Relaxed structures: ZrSnTe4

Sheets with different numbers of (100) layers were taken from layered ZrSnTe4, stacked as in the bulk. Indices refer to the conventional cell of the ordered crystal (P2/m). On the hexagonal axes of the simpler crystal in which Zr and Sn aren't told apart, (100) is of the type {0001}. Each sheet stands free in vacuum, and its atoms and in-plane lattice relaxed.

A sheet of ZrSnTe4 (P2/m), 2 layers, relaxed in PBE+D3(BJ) (VASP):
12
Lattice="3.9199 0 0 0 7.168 0 0 0 22.8707" pbc="T T F"
Te 1.96 1.353 6.317
Te 0 4.595 6.351
Sn 0 7.069 7.981
Zr 1.96 3.534 8.269
Te 1.96 5.924 9.862
Te 0 2.347 9.979
Te 0 4.751 12.892
Te 1.96 1.175 13.009
Zr 1.96 3.565 14.602
Sn 0 0.03 14.89
Te 0 2.504 16.519
Te 1.96 5.746 16.553
